Crystal record: Y2AuAlSe5 (P3m1)

Y2AuAlSe5 was modelled from Y2AuAlTe5 (P3m1; itself made from Ge2Sb2Te5 by substitution) by replacing Te by Se.

Quantum ESPRESSO relaxed the cell in rev-vdW-DF2, with PseudoDojo 0.4.1 norm-conserving PBE pseudopotentials, cutoffs of 80 Ry for the orbitals and 320 Ry for the density, and Gaussian smearing of 0.1 eV.

Computing times, on virtual CPUs of a shared server
Method | k-points | One run
rev-vdW-DF2 (Quantum ESPRESSO) | 11×11×2 | 4.9 min on 8 CPUs
r2SCAN+rVV10 (VASP) | 11×11×2 | not given
One run is the wall time to compute the 9-atom cell from scratch, at fixed geometry with those k-points, plus any analysis of its bands, orbitals and charges, which differs between methods.

A machine-learned potential finds that this structure, once disturbed, distorts and gains at least 49 meV per atom. The density of states is a broadened average over interpolated bands, and can be 20% or more from the value at the Fermi level itself.

{"space_group": "P3m1 (No. 156)", "abc_angstrom": [4.039, 4.039, 15.625], "angles": [90, 90, 120], "sites": [["Al", "1b", 0.3333, 0.6667, 0.9132], ["Y", "1a", 0, 0, 0.6859], ["Y", "1a", 0, 0, 0.3065], ["Se", "1a", 0, 0, 0.9904], ["Se", "1c", 0.6667, 0.3333, 0.8102], ["Se", "1b", 0.3333, 0.6667, 0.1895], ["Se", "1b", 0.3333, 0.6667, 0.5965], ["Se", "1c", 0.6667, 0.3333, 0.3987], ["Au", "1c", 0.6667, 0.3333, 0.1092]]}

Formation energy (eV/atom): rev-vdW-DF2 gives −1.138
Volume per atom (Å³): rev-vdW-DF2 gives 24.52
Density of states at E_F (states/eV per atom): rev-vdW-DF2 gives 0.13

It has no band gap in rev-vdW-DF2.